Relaxed structures: HfO2

The amount of F in strained HfO2 was varied, by putting it in place of one O atom in cells of 24, 12 and 6 atoms. In each cell the atoms and the lattice normal to the strained plane relaxed.

F substituting for O in HfO2 (P42/nmc), under -3% of biaxial strain in the (001) plane, 6.25% F, spin-polarized, relaxed in PBE (Quantum ESPRESSO):
24
Lattice="6.9623 0 0 0 -6.9623 0 -3.4811 3.4811 -5.3475" pbc="T T T"
Hf 0 -3.409 -5.295
Hf 0 -0.072 -5.295
O 0 1.741 -4.39
O 3.481 -1.741 -4.29
O 3.481 1.741 -4.27
O 0 -1.741 -4.12
O -1.739 -3.494 -3.736
O 1.739 -3.494 -3.736
O -1.739 0.013 -3.736
O 1.739 0.013 -3.736
Hf -1.648 -1.741 -2.705
Hf 1.648 -1.741 -2.705
Hf 1.756 1.741 -2.679
Hf 5.207 1.741 -2.679
F 3.481 -1.741 -1.719
O 0 -5.222 -1.626
O 3.481 -5.222 -1.569
O 0 -1.741 -1.563
O 1.777 -3.39 -1.077
O 5.185 -3.39 -1.077
O 1.777 -0.091 -1.077
O 5.185 -0.091 -1.077
Hf 0 -3.482 -0.009
Hf 0 0.001 -0.009

F substituting for O in HfO2 (P42/nmc), under -3% of biaxial strain in the (001) plane, 12.5% F, spin-polarized, relaxed in PBE (Quantum ESPRESSO) (doubtful):
12
Lattice="-3.4811 3.4811 0 -3.4811 -3.4811 0 3.4811 0 5.2495" pbc="T T T"
Hf -3.481 -3.376 0.052
Hf -3.481 -0.105 0.052
O -3.481 1.741 1.216
O -5.222 0 1.322
O -1.741 0 1.322
O -3.481 -1.741 1.362
Hf -1.63 -1.741 2.576
Hf -1.851 1.741 2.576
O 0 -1.741 3.937
F 0 1.741 3.916
O -1.741 0 3.959
O 1.741 0 3.959
